Orthorhombic PtCuAl from first principles

PtCuAl was built from AuCuAl (Ama2) by replacing Au by Pt.

How was it computed?
The geometry is from r2SCAN (our DFT code, 500 eV cutoff) under symmetry constraints. Values from the hybrid HSE06 (our DFT code) follow a separate relaxation.

Computing times, on virtual CPUs of a shared AMD EPYC server
Method | k-points | One run
r2SCAN (our DFT code) | 9×10×10 | 2.1 min on 1 CPU
r2SCAN+SOC (our DFT code) | 9×10×10 | 2.5 min on 2 CPUs
HSE06 (our DFT code) | 7×8×8 | 1.9 min on 4 CPUs
One run is the wall time to compute the 6-atom cell from scratch, at fixed geometry with those k-points, plus any analysis of its bands, orbitals and charges, which differs between methods.

The plasma energy is the unscreened one, from the bands' slopes on the Fermi surface, which was sampled on a fine grid of its own, and not on the k-mesh. It is not the plasmon's energy, which is shifted by transitions between bands. Among metals that have been measured, Drude fits to optical data mostly come within 10% of such values for simple and noble metals. They are up to about 40% lower for transition metals and their compounds, and lower still for strongly correlated ones. The mean over directions is a root mean square. Spin-orbit coupling can matter with Pt: in tests on metals with 5d elements, it lowered the plasma energy by 5% typically and 17% at most. The resistivity is only the part that phonons cause in a perfect, ordered crystal, by the Boltzmann equation with harmonic phonons and no thermal expansion. In tests, half of 74 compounds measured 1.1 to 2 times r2SCAN's value, or 1.2 to 2.1 times PBEsol's, in part from their defects. A quarter measured more, carbides often several times as much, and a few about a third less than was computed. Spin-orbit coupling is left out, and can matter with Pt: in tests with Ta, W, Re, Ir and Pt, leaving it out put the resistivity 4 to 36% low. The mean over directions is the inverse of the mean conductivity, and is near a polycrystal's value. HSE06 tends to make a metal's bands too wide and its moments too large, so a GGA is often nearer to measurement.

Where are the atoms?
The crystal is orthorhombic, Ama2 (No. 40), with a = 4.419 Å, b = 4.595 Å, c = 8.012 Å. Its sites are Al 4b (3/4, 0.196, 0.341); Cu 4b (3/4, 0.185, 0.006); Pt 4b (1/4, 0.303, 0.179).

What does the calculation predict?
Property | r2SCAN | HSE06
Formation energy (eV/atom) | −0.620 | −0.691
Volume per atom (Å³) | 13.56 | 13.68
Resistivity from phonons at 300 K (mean over directions), in μΩ cm | 9.58 | n/a
Drude plasma energy (mean over directions), in eV | 7.10 | n/a

It has no band gap in r2SCAN. It has none in HSE06 either.

What is known of its stability?
At 0 K, r2SCAN finds no imaginary vibration in a supercell of 162 atoms, though the machine-learned potential PET-MAD-S 1.6 finds it unstable against strain. GAM in the program VASP relaxes the crystal into a higher symmetry, or very nearly so.